Relaxed structures: MgSiP2

The amount of Re in MgSiP2 was varied, by putting it in place of one Mg atom in cells of 64, 40 and 16 atoms. In each cell the atoms and the lattice relaxed.

MgSiP2 (I-42d), relaxed in r2SCANh:
{"group": "I-42d", "cell": {"a": 5.715, "c": 10.172}, "sites": [["Mg", "4a", 0, 0, 0], ["P", "8d", 0.207, 0.25, 0.625], ["Si", "4b", 0, 0, 0.5]]}

Re substituting for Mg in MgSiP2 (I-42d), 6.25% Re, spin-polarized, relaxed in r2SCAN:
{"group": "I-4", "cell": {"a": 11.351, "c": 20.596}, "sites": [["Mg", "2b", 0, 0, 0.5], ["Mg", "4f", 0, 0.5, 0.0012], ["Mg", "8g", 0.0004, 0.7496, 0.3749], ["Mg", "8g", 0.0025, 0.2461, 0.8769], ["Mg", "8g", 0.2485, 0.7507, 0.7501], ["P", "8g", 0.1032, 0.8744, 0.6862], ["P", "8g", 0.1036, 0.3735, 0.1873], ["P", "8g", 0.105, 0.8751, 0.1896], ["P", "8g", 0.1066, 0.3772, 0.6864], ["P", "8g", 0.1129, 0.1358, 0.0571], ["P", "8g", 0.1242, 0.6451, 0.5621], ["P", "8g", 0.1249, 0.647, 0.0633], ["P", "8g", 0.1284, 0.1486, 0.5623], ["Re", "2a", 0, 0, 0], ["Si", "2c", 0, 0.5, 0.25], ["Si", "2d", 0, 0.5, 0.75], ["Si", "4e", 0, 0, 0.2513], ["Si", "8g", 0.0016, 0.2514, 0.6245], ["Si", "8g", 0.002, 0.7525, 0.1256], ["Si", "8g", 0.2469, 0.247, 0.9989]]}

Re substituting for Mg in MgSiP2 (I-42d), 6.25% Re, spin-polarized, relaxed in PBEsol:
{"group": "I-4", "cell": {"a": 11.352, "c": 20.455}, "sites": [["Mg", "2b", 0, 0, 0.5], ["Mg", "4f", 0, 0.5, 0.0017], ["Mg", "8g", 0.0003, 0.7496, 0.3751], ["Mg", "8g", 0.003, 0.2449, 0.8776], ["Mg", "8g", 0.248, 0.7508, 0.7503], ["P", "8g", 0.1032, 0.8741, 0.6859], ["P", "8g", 0.1038, 0.3737, 0.1873], ["P", "8g", 0.1053, 0.8751, 0.1902], ["P", "8g", 0.1073, 0.378, 0.6861], ["P", "8g", 0.1113, 0.1356, 0.0567], ["P", "8g", 0.1239, 0.6447, 0.5618], ["P", "8g", 0.1248, 0.6475, 0.0634], ["P", "8g", 0.1286, 0.1488, 0.5622], ["Re", "2a", 0, 0, 0], ["Si", "2c", 0, 0.5, 0.25], ["Si", "2d", 0, 0.5, 0.75], ["Si", "4e", 0, 0, 0.2518], ["Si", "8g", 0.002, 0.2518, 0.6244], ["Si", "8g", 0.0021, 0.7528, 0.126], ["Si", "8g", 0.2464, 0.2467, 0.999]]}

Re substituting for Mg in MgSiP2 (I-42d), 10% Re, spin-polarized, relaxed in r2SCAN:
{"group": "I-4", "cell": {"a": 12.629, "c": 10.367}, "sites": [["Mg", "2b", 0, 0, 0.5], ["Mg", "8g", 0.0969, 0.6977, 0.9956], ["Mg", "8g", 0.0974, 0.1979, 0.253], ["P", "8g", 0.033, 0.8585, 0.8743], ["P", "8g", 0.0361, 0.3457, 0.6365], ["P", "8g", 0.0581, 0.365, 0.1278], ["P", "8g", 0.0709, 0.8428, 0.378], ["P", "8g", 0.2356, 0.2572, 0.8777], ["Re", "2d", 0, 0.5, 0.75], ["Si", "2a", 0, 0, 0], ["Si", "2c", 0, 0.5, 0.25], ["Si", "8g", 0.1008, 0.2032, 0.7524], ["Si", "8g", 0.1016, 0.6981, 0.4996]]}

Re substituting for Mg in MgSiP2 (I-42d), 10% Re, spin-polarized, relaxed in PBEsol:
{"group": "I-4", "cell": {"a": 12.615, "c": 10.321}, "sites": [["Mg", "2c", 0, 0.5, 0.25], ["Mg", "8g", 0.0963, 0.803, 0.7444], ["Mg", "8g", 0.097, 0.3026, 0.0038], ["P", "8g", 0.0332, 0.6415, 0.6242], ["P", "8g", 0.0349, 0.1536, 0.3877], ["P", "8g", 0.058, 0.1355, 0.8785], ["P", "8g", 0.0716, 0.6568, 0.1283], ["P", "8g", 0.236, 0.2431, 0.6283], ["Re", "2b", 0, 0, 0.5], ["Si", "2a", 0, 0, 0], ["Si", "2d", 0, 0.5, 0.75], ["Si", "8g", 0.1009, 0.2964, 0.5029], ["Si", "8g", 0.1018, 0.8021, 0.2492]]}

Re substituting for Mg in MgSiP2 (I-42d), 10% Re, spin-polarized, relaxed in r2SCANh:
{"group": "I-4", "cell": {"a": 12.616, "c": 10.338}, "sites": [["Mg", "2c", 0, 0.5, 0.25], ["Mg", "8g", 0.0969, 0.8023, 0.7455], ["Mg", "8g", 0.0974, 0.3021, 0.0029], ["P", "8g", 0.0329, 0.6415, 0.6242], ["P", "8g", 0.036, 0.1547, 0.3865], ["P", "8g", 0.0582, 0.1349, 0.8777], ["P", "8g", 0.0709, 0.6573, 0.128], ["P", "8g", 0.2355, 0.2428, 0.6275], ["Re", "2b", 0, 0, 0.5], ["Si", "2a", 0, 0, 0], ["Si", "2d", 0, 0.5, 0.75], ["Si", "8g", 0.1008, 0.2968, 0.5022], ["Si", "8g", 0.1016, 0.8019, 0.2499]]}

Re substituting for Mg in MgSiP2 (I-42d), 25% Re, spin-polarized, relaxed in r2SCAN:
16
Lattice="2.7983 -2.7889 -5.2095 2.7983 -2.7889 5.2095 -5.5994 -5.5805 0" pbc="T T T"
Si -0.002 -8.369 -2.565
Mg -2.8 -5.58 -2.591
P 1.525 -4.067 -1.439
P -1.402 -7.178 -1.267
Si 2.8 -8.343 -0.003
Mg 0.065 -5.564 0.004
Mg 5.53 -5.593 0.004
Si 2.795 -2.814 -0.003
P 1.625 -6.993 1.325
P 3.971 -4.165 1.325
P -4.092 -7.078 1.378
P -1.509 -4.081 1.378
Si 2.798 -5.579 2.582
Re -0.001 -2.79 2.58
P 1.272 -4.301 3.771
P -1.401 -6.77 3.943

Re substituting for Mg in MgSiP2 (I-42d), 25% Re, spin-polarized, relaxed in PBEsol:
16
Lattice="2.8027 -2.7875 -5.182 2.8027 -2.7875 5.182 -5.5885 -5.5578 0" pbc="T T T"
Si 0.013 -8.35 -2.561
Mg -2.79 -5.562 -2.558
P 1.552 -4.062 -1.451
P -1.375 -7.154 -1.256
Si 2.81 -8.329 -0.005
Mg 5.513 -5.595 0.012
Mg 0.101 -5.546 0.012
Si 2.804 -2.813 -0.005
P 1.639 -6.989 1.332
P 3.974 -4.152 1.332
P -1.495 -4.063 1.36
P 1.503 -1.503 1.36
Si 2.807 -5.571 2.582
Re 0.004 -2.783 2.553
P 1.259 -4.292 3.731
P -1.402 -6.757 3.926
